Relaxed structures: Cs3ReO4

The amount of As in Cs3ReO4 was varied, by putting it in place of one O atom (5-fold site) in cells of 32 and 8 atoms. In each cell the atoms and the lattice relaxed.

Cs3ReO4 (Imm2), relaxed in HSEsol:
{"group": "Imm2", "cell": {"a": 6.491, "b": 9.389, "c": 6.308}, "sites": [["Cs", "2a", 0, 0, 0.9944], ["Cs", "4d", 0, 0.2464, 0.4894], ["O", "4c", 0.2392, 0, 0.3762], ["O", "4d", 0, 0.314, 0.04], ["Re", "2b", 0, 0.5, 0.9678]]}

As substituting for O (5-fold site) in Cs3ReO4 (Imm2), 6.25% As, spin-polarized, relaxed in PBEsol:
32
Lattice="-6.5285 -0.2348 6.7193 -6.5285 0.2348 -6.7193 0 -9.2866 -6.37" pbc="T T T"
Cs -6.528 -7.294 -9.32
O -8.247 -4.537 -7.297
O -4.81 -4.537 -7.297
Cs -9.842 -6.76 -6.683
Cs -3.215 -6.76 -6.683
Re -6.528 -4.505 -6.733
O -6.528 -2.722 -6.37
Cs -6.528 0.156 -6.43
Cs -6.528 -9.194 -6.177
O -6.528 -6.227 -6.134
O -8.119 -0.15 -4.071
O -4.938 -0.15 -4.071
O -8.059 -9.319 -3.809
O -4.998 -9.319 -3.809
Cs -6.528 -2.411 -3.443
Cs -6.528 -6.942 -3.201
Cs -10.143 -4.751 -3.243
Cs -2.914 -4.751 -3.243
O -10.036 -1.693 -3.017
O -3.021 -1.693 -3.017
O -9.92 -7.73 -2.743
O -3.137 -7.73 -2.743
O -8.083 -4.742 -1.246
O -4.974 -4.742 -1.246
Re -6.528 -4.445 -0.407
Cs -9.874 -2.385 -0.13
Cs -3.183 -2.385 -0.13
O -6.528 -2.71 0.085
As -6.528 -5.885 1.417
Cs -6.528 -2.38 3.2
Re -9.749 -0.197 3.175
Re -3.308 -0.197 3.175

As substituting for O (5-fold site) in Cs3ReO4 (Imm2), 6.25% As, spin-polarized, relaxed in HSE06:
32
Lattice="-6.6662 -0.2241 6.841 -6.6662 0.2241 -6.841 0 -9.4157 -6.5047" pbc="T T T"
Cs -6.666 -7.438 -9.531
O -8.38 -4.619 -7.439
O -4.952 -4.619 -7.439
Re -6.666 -4.582 -6.88
Cs -10.041 -6.843 -6.828
Cs -3.292 -6.843 -6.828
O -6.666 -2.803 -6.536
Cs -6.666 0.136 -6.518
Cs -6.666 -9.318 -6.236
O -6.666 -6.279 -6.247
O -8.339 -0.169 -4.166
O -4.993 -0.169 -4.166
O -8.265 -9.426 -3.861
O -5.067 -9.426 -3.861
Cs -6.666 -2.437 -3.555
Cs -10.361 -4.83 -3.282
Cs -2.972 -4.83 -3.282
Cs -6.666 -7.066 -3.236
O -10.25 -1.694 -3.088
O -3.082 -1.694 -3.088
O -10.15 -7.88 -2.791
O -3.183 -7.88 -2.791
O -8.202 -4.761 -1.289
O -5.131 -4.761 -1.289
Re -6.666 -4.479 -0.433
Cs -10.105 -2.434 -0.152
Cs -3.228 -2.434 -0.152
O -6.666 -2.756 0.06
As -6.666 -5.924 1.396
Re -9.956 -0.199 3.229
Re -3.376 -0.199 3.229
Cs -6.666 -2.375 3.278

As substituting for O (5-fold site) in Cs3ReO4 (Imm2), 6.25% As, spin-polarized, relaxed in HSEsol:
32
Lattice="-6.5314 -0.2227 6.692 -6.5314 0.2227 -6.692 0 -9.2784 -6.3605" pbc="T T T"
Cs -6.531 -7.321 -9.297
O -8.236 -4.544 -7.278
O -4.827 -4.544 -7.278
Cs -9.833 -6.754 -6.662
Cs -3.229 -6.754 -6.662
Re -6.531 -4.509 -6.723
O -6.531 -2.738 -6.38
Cs -6.531 0.144 -6.432
Cs -6.531 -9.184 -6.125
O -6.531 -6.205 -6.106
O -8.147 -0.154 -4.092
O -4.915 -0.154 -4.092
O -8.067 -9.302 -3.771
O -4.995 -9.302 -3.771
Cs -6.531 -2.396 -3.456
Cs -6.531 -6.946 -3.174
Cs -10.139 -4.75 -3.234
Cs -2.923 -4.75 -3.234
O -10.029 -1.69 -3.017
O -3.034 -1.69 -3.017
O -9.935 -7.74 -2.736
O -3.128 -7.74 -2.736
O -8.068 -4.706 -1.257
O -4.995 -4.706 -1.257
Re -6.531 -4.425 -0.416
Cs -9.889 -2.388 -0.135
Cs -3.174 -2.388 -0.135
O -6.531 -2.708 0.079
As -6.531 -5.864 1.392
Cs -6.531 -2.373 3.209
Re -9.754 -0.195 3.159
Re -3.308 -0.195 3.159

As substituting for O (5-fold site) in Cs3ReO4 (Imm2), 25% As, spin-polarized, relaxed in PBEsol:
8
Lattice="0 -0.8206 7.5842 6.3974 0 0 -3.1987 4.5312 3.1901" pbc="T T T"
Cs 3.199 4.341 3.279
Re 3.199 -0.233 3.358
Cs 0 1.751 3.75
O 3.199 1.478 3.894
O -1.479 3.912 5.611
O 1.479 3.912 5.611
Cs 3.199 1.857 6.809
As 0 2.951 8.465

As substituting for O (5-fold site) in Cs3ReO4 (Imm2), 25% As, spin-polarized, relaxed in HSEsol:
8
Lattice="0 -0.8193 7.599 6.4 0 0 -3.2 4.5345 3.1974" pbc="T T T"
Cs 3.2 4.336 3.312
Re 3.2 -0.229 3.366
Cs 0 1.755 3.765
O 3.2 1.463 3.899
O -1.456 3.917 5.623
O 1.456 3.917 5.623
Cs 3.2 1.87 6.807
As 0 2.962 8.465
